Relaxed structures: In3Ga5Sb8

In In3Ga5Sb8, every Sb atom was replaced by N, P or As. Each began in the structure of In3Ga5Sb8, and the atoms and the lattice relaxed within its symmetry.

In3Ga5Sb8 (P3m1), relaxed in r2SCAN:
{"group": "P3m1", "cell": {"a": 4.434, "c": 29.348}, "sites": [["Ga", "1a", 0, 0, 0.1204], ["Ga", "1a", 0, 0, 0.6267], ["Ga", "1c", "2/3", "1/3", 0.5062], ["Ga", "1c", "2/3", "1/3", 0.7469], ["Ga", "1c", "2/3", "1/3", 0], ["In", "1a", 0, 0, 0.3805], ["In", "1a", 0, 0, 0.8742], ["In", "1c", "2/3", "1/3", 0.2478], ["Sb", "1a", 0, 0, 0.2112], ["Sb", "1a", 0, 0, 0.4771], ["Sb", "1a", 0, 0, 0.7178], ["Sb", "1a", 0, 0, 0.9708], ["Sb", "1c", "2/3", "1/3", 0.0912], ["Sb", "1c", "2/3", "1/3", 0.3439], ["Sb", "1c", "2/3", "1/3", 0.5974], ["Sb", "1c", "2/3", "1/3", 0.8376]]}

In3Ga5Sb8 (P3m1), relaxed in PBEsol:
{"group": "P3m1", "cell": {"a": 4.418, "c": 29.151}, "sites": [["Ga", "1a", 0, 0, 0.1198], ["Ga", "1a", 0, 0, 0.6263], ["Ga", "1c", "2/3", "1/3", 0.5063], ["Ga", "1c", "2/3", "1/3", 0.7465], ["Ga", "1c", "2/3", "1/3", 0.9998], ["In", "1a", 0, 0, 0.3809], ["In", "1a", 0, 0, 0.8746], ["In", "1c", "2/3", "1/3", 0.2477], ["Sb", "1a", 0, 0, 0.2109], ["Sb", "1a", 0, 0, 0.4775], ["Sb", "1a", 0, 0, 0.7177], ["Sb", "1a", 0, 0, 0.9712], ["Sb", "1c", "2/3", "1/3", 0.0913], ["Sb", "1c", "2/3", "1/3", 0.3439], ["Sb", "1c", "2/3", "1/3", 0.5977], ["Sb", "1c", "2/3", "1/3", 0.8376]]}

In3Ga5Sb8 (P3m1), relaxed in r2SCAN+D3(BJ):
{"group": "P3m1", "cell": {"a": 4.409, "c": 29.193}, "sites": [["Ga", "1a", 0, 0, 0.1203], ["Ga", "1a", 0, 0, 0.6267], ["Ga", "1c", "2/3", "1/3", 0.5063], ["Ga", "1c", "2/3", "1/3", 0.7467], ["Ga", "1c", "2/3", "1/3", 0.9999], ["In", "1a", 0, 0, 0.3808], ["In", "1a", 0, 0, 0.8742], ["In", "1c", "2/3", "1/3", 0.2479], ["Sb", "1a", 0, 0, 0.211], ["Sb", "1a", 0, 0, 0.4773], ["Sb", "1a", 0, 0, 0.7178], ["Sb", "1a", 0, 0, 0.9708], ["Sb", "1c", "2/3", "1/3", 0.0912], ["Sb", "1c", "2/3", "1/3", 0.3439], ["Sb", "1c", "2/3", "1/3", 0.5974], ["Sb", "1c", "2/3", "1/3", 0.8374]]}

In3Ga5N8 (P3m1), relaxed in r2SCAN:
{"group": "P3m1", "cell": {"a": 3.312, "c": 21.746}, "sites": [["Ga", "1a", 0, 0, 0.1175], ["Ga", "1a", 0, 0, 0.6281], ["Ga", "1c", "2/3", "1/3", 0.0005], ["Ga", "1c", "2/3", "1/3", 0.5109], ["Ga", "1c", "2/3", "1/3", 0.7452], ["In", "1a", 0, 0, 0.3831], ["In", "1a", 0, 0, 0.8727], ["In", "1c", "2/3", "1/3", 0.2449], ["N", "1a", 0, 0, 0.206], ["N", "1a", 0, 0, 0.4832], ["N", "1a", 0, 0, 0.7176], ["N", "1a", 0, 0, 0.9727], ["N", "1c", "2/3", "1/3", 0.09], ["N", "1c", "2/3", "1/3", 0.3435], ["N", "1c", "2/3", "1/3", 0.6004], ["N", "1c", "2/3", "1/3", 0.8336]]}

In3Ga5N8 (P3m1), relaxed in PBEsol:
{"group": "P3m1", "cell": {"a": 3.308, "c": 21.728}, "sites": [["Ga", "1a", 0, 0, 0.1176], ["Ga", "1a", 0, 0, 0.628], ["Ga", "1c", "2/3", "1/3", 0.0004], ["Ga", "1c", "2/3", "1/3", 0.5106], ["Ga", "1c", "2/3", "1/3", 0.7452], ["In", "1a", 0, 0, 0.383], ["In", "1a", 0, 0, 0.8728], ["In", "1c", "2/3", "1/3", 0.2451], ["N", "1a", 0, 0, 0.2062], ["N", "1a", 0, 0, 0.483], ["N", "1a", 0, 0, 0.7176], ["N", "1a", 0, 0, 0.9727], ["N", "1c", "2/3", "1/3", 0.09], ["N", "1c", "2/3", "1/3", 0.3435], ["N", "1c", "2/3", "1/3", 0.6002], ["N", "1c", "2/3", "1/3", 0.8338]]}

In3Ga5N8 (P3m1), relaxed in r2SCAN+D3(BJ):
{"group": "P3m1", "cell": {"a": 3.301, "c": 21.688}, "sites": [["Ga", "1a", 0, 0, 0.1175], ["Ga", "1a", 0, 0, 0.6281], ["Ga", "1c", "2/3", "1/3", 0.0005], ["Ga", "1c", "2/3", "1/3", 0.5109], ["Ga", "1c", "2/3", "1/3", 0.7452], ["In", "1a", 0, 0, 0.3832], ["In", "1a", 0, 0, 0.8727], ["In", "1c", "2/3", "1/3", 0.2449], ["N", "1a", 0, 0, 0.2059], ["N", "1a", 0, 0, 0.4833], ["N", "1a", 0, 0, 0.7176], ["N", "1a", 0, 0, 0.9728], ["N", "1c", "2/3", "1/3", 0.0899], ["N", "1c", "2/3", "1/3", 0.3435], ["N", "1c", "2/3", "1/3", 0.6004], ["N", "1c", "2/3", "1/3", 0.8336]]}

In3Ga5P8 (P3m1), relaxed in r2SCAN:
{"group": "P3m1", "cell": {"a": 3.96, "c": 26.242}, "sites": [["Ga", "1a", 0, 0, 0.1197], ["Ga", "1a", 0, 0, 0.6272], ["Ga", "1c", "2/3", "1/3", 0.0003], ["Ga", "1c", "2/3", "1/3", 0.5076], ["Ga", "1c", "2/3", "1/3", 0.7466], ["In", "1a", 0, 0, 0.3813], ["In", "1a", 0, 0, 0.874], ["In", "1c", "2/3", "1/3", 0.247], ["P", "1a", 0, 0, 0.2095], ["P", "1a", 0, 0, 0.4787], ["P", "1a", 0, 0, 0.7177], ["P", "1a", 0, 0, 0.9713], ["P", "1c", "2/3", "1/3", 0.0908], ["P", "1c", "2/3", "1/3", 0.3437], ["P", "1c", "2/3", "1/3", 0.5981], ["P", "1c", "2/3", "1/3", 0.8364]]}

In3Ga5P8 (P3m1), relaxed in PBEsol:
{"group": "P3m1", "cell": {"a": 3.947, "c": 26.133}, "sites": [["Ga", "1a", 0, 0, 0.1196], ["Ga", "1a", 0, 0, 0.627], ["Ga", "1c", "2/3", "1/3", 0.0002], ["Ga", "1c", "2/3", "1/3", 0.5074], ["Ga", "1c", "2/3", "1/3", 0.7465], ["In", "1a", 0, 0, 0.3814], ["In", "1a", 0, 0, 0.8741], ["In", "1c", "2/3", "1/3", 0.2472], ["P", "1a", 0, 0, 0.2097], ["P", "1a", 0, 0, 0.4786], ["P", "1a", 0, 0, 0.7177], ["P", "1a", 0, 0, 0.9713], ["P", "1c", "2/3", "1/3", 0.0909], ["P", "1c", "2/3", "1/3", 0.3437], ["P", "1c", "2/3", "1/3", 0.5981], ["P", "1c", "2/3", "1/3", 0.8365]]}

In3Ga5P8 (P3m1), relaxed in r2SCAN+D3(BJ):
{"group": "P3m1", "cell": {"a": 3.941, "c": 26.134}, "sites": [["Ga", "1a", 0, 0, 0.1196], ["Ga", "1a", 0, 0, 0.6272], ["Ga", "1c", "2/3", "1/3", 0.0002], ["Ga", "1c", "2/3", "1/3", 0.5076], ["Ga", "1c", "2/3", "1/3", 0.7465], ["In", "1a", 0, 0, 0.3815], ["In", "1a", 0, 0, 0.8741], ["In", "1c", "2/3", "1/3", 0.2471], ["P", "1a", 0, 0, 0.2094], ["P", "1a", 0, 0, 0.4787], ["P", "1a", 0, 0, 0.7177], ["P", "1a", 0, 0, 0.9713], ["P", "1c", "2/3", "1/3", 0.0908], ["P", "1c", "2/3", "1/3", 0.3436], ["P", "1c", "2/3", "1/3", 0.5981], ["P", "1c", "2/3", "1/3", 0.8363]]}

In3Ga5As8 (P3m1), relaxed in r2SCAN:
{"group": "P3m1", "cell": {"a": 4.11, "c": 27.21}, "sites": [["As", "1a", 0, 0, 0.2102], ["As", "1a", 0, 0, 0.478], ["As", "1a", 0, 0, 0.7178], ["As", "1a", 0, 0, 0.9712], ["As", "1c", "2/3", "1/3", 0.091], ["As", "1c", "2/3", "1/3", 0.3437], ["As", "1c", "2/3", "1/3", 0.5978], ["As", "1c", "2/3", "1/3", 0.8369], ["Ga", "1a", 0, 0, 0.12], ["Ga", "1a", 0, 0, 0.627], ["Ga", "1c", "2/3", "1/3", 0.0002], ["Ga", "1c", "2/3", "1/3", 0.5071], ["Ga", "1c", "2/3", "1/3", 0.7468], ["In", "1a", 0, 0, 0.3808], ["In", "1a", 0, 0, 0.874], ["In", "1c", "2/3", "1/3", 0.2472]]}

In3Ga5As8 (P3m1), relaxed in PBEsol:
{"group": "P3m1", "cell": {"a": 4.101, "c": 27.151}, "sites": [["As", "1a", 0, 0, 0.2102], ["As", "1a", 0, 0, 0.4781], ["As", "1a", 0, 0, 0.7178], ["As", "1a", 0, 0, 0.9711], ["As", "1c", "2/3", "1/3", 0.091], ["As", "1c", "2/3", "1/3", 0.3437], ["As", "1c", "2/3", "1/3", 0.5978], ["As", "1c", "2/3", "1/3", 0.837], ["Ga", "1a", 0, 0, 0.1198], ["Ga", "1a", 0, 0, 0.627], ["Ga", "1c", "2/3", "1/3", 0.507], ["Ga", "1c", "2/3", "1/3", 0.7466], ["Ga", "1c", "2/3", "1/3", 0], ["In", "1a", 0, 0, 0.3811], ["In", "1a", 0, 0, 0.8741], ["In", "1c", "2/3", "1/3", 0.2474]]}

In3Ga5As8 (P3m1), relaxed in r2SCAN+D3(BJ):
{"group": "P3m1", "cell": {"a": 4.088, "c": 27.088}, "sites": [["As", "1a", 0, 0, 0.21], ["As", "1a", 0, 0, 0.4781], ["As", "1a", 0, 0, 0.7178], ["As", "1a", 0, 0, 0.9712], ["As", "1c", "2/3", "1/3", 0.091], ["As", "1c", "2/3", "1/3", 0.3436], ["As", "1c", "2/3", "1/3", 0.5979], ["As", "1c", "2/3", "1/3", 0.8368], ["Ga", "1a", 0, 0, 0.1199], ["Ga", "1a", 0, 0, 0.627], ["Ga", "1c", "2/3", "1/3", 0.0002], ["Ga", "1c", "2/3", "1/3", 0.5071], ["Ga", "1c", "2/3", "1/3", 0.7467], ["In", "1a", 0, 0, 0.381], ["In", "1a", 0, 0, 0.8741], ["In", "1c", "2/3", "1/3", 0.2473]]}

In3Ga5As8 (P3m1), held on the lattice of In3Ga5Sb8, relaxed in r2SCAN:
{"group": "P3m1", "cell": {"a": 4.434, "c": 29.349}, "sites": [["As", "1a", 0, 0, 0.2116], ["As", "1a", 0, 0, 0.477], ["As", "1a", 0, 0, 0.718], ["As", "1a", 0, 0, 0.9709], ["As", "1c", "2/3", "1/3", 0.0915], ["As", "1c", "2/3", "1/3", 0.344], ["As", "1c", "2/3", "1/3", 0.5975], ["As", "1c", "2/3", "1/3", 0.838], ["Ga", "1a", 0, 0, 0.1211], ["Ga", "1a", 0, 0, 0.6272], ["Ga", "1c", "2/3", "1/3", 0.0006], ["Ga", "1c", "2/3", "1/3", 0.5068], ["Ga", "1c", "2/3", "1/3", 0.7477], ["In", "1a", 0, 0, 0.379], ["In", "1a", 0, 0, 0.8727], ["In", "1c", "2/3", "1/3", 0.2463]]}

In3Ga5As8 (P3m1), held on the lattice of In3Ga5Sb8, relaxed in PBEsol:
{"group": "P3m1", "cell": {"a": 4.418, "c": 29.151}, "sites": [["As", "1a", 0, 0, 0.2118], ["As", "1a", 0, 0, 0.477], ["As", "1a", 0, 0, 0.718], ["As", "1a", 0, 0, 0.9709], ["As", "1c", "2/3", "1/3", 0.0915], ["As", "1c", "2/3", "1/3", 0.3441], ["As", "1c", "2/3", "1/3", 0.5975], ["As", "1c", "2/3", "1/3", 0.8381], ["Ga", "1a", 0, 0, 0.121], ["Ga", "1a", 0, 0, 0.627], ["Ga", "1c", "2/3", "1/3", 0.0004], ["Ga", "1c", "2/3", "1/3", 0.5066], ["Ga", "1c", "2/3", "1/3", 0.7474], ["In", "1a", 0, 0, 0.3792], ["In", "1a", 0, 0, 0.8728], ["In", "1c", "2/3", "1/3", 0.2465]]}

In3Ga5As8 (P3m1), held on the lattice of In3Ga5Sb8, relaxed in r2SCAN+D3(BJ):
{"group": "P3m1", "cell": {"a": 4.409, "c": 29.19}, "sites": [["As", "1a", 0, 0, 0.2115], ["As", "1a", 0, 0, 0.4771], ["As", "1a", 0, 0, 0.718], ["As", "1a", 0, 0, 0.9709], ["As", "1c", "2/3", "1/3", 0.0914], ["As", "1c", "2/3", "1/3", 0.3439], ["As", "1c", "2/3", "1/3", 0.5975], ["As", "1c", "2/3", "1/3", 0.8379], ["Ga", "1a", 0, 0, 0.121], ["Ga", "1a", 0, 0, 0.6272], ["Ga", "1c", "2/3", "1/3", 0.0006], ["Ga", "1c", "2/3", "1/3", 0.5068], ["Ga", "1c", "2/3", "1/3", 0.7476], ["In", "1a", 0, 0, 0.3791], ["In", "1a", 0, 0, 0.8728], ["In", "1c", "2/3", "1/3", 0.2464]]}
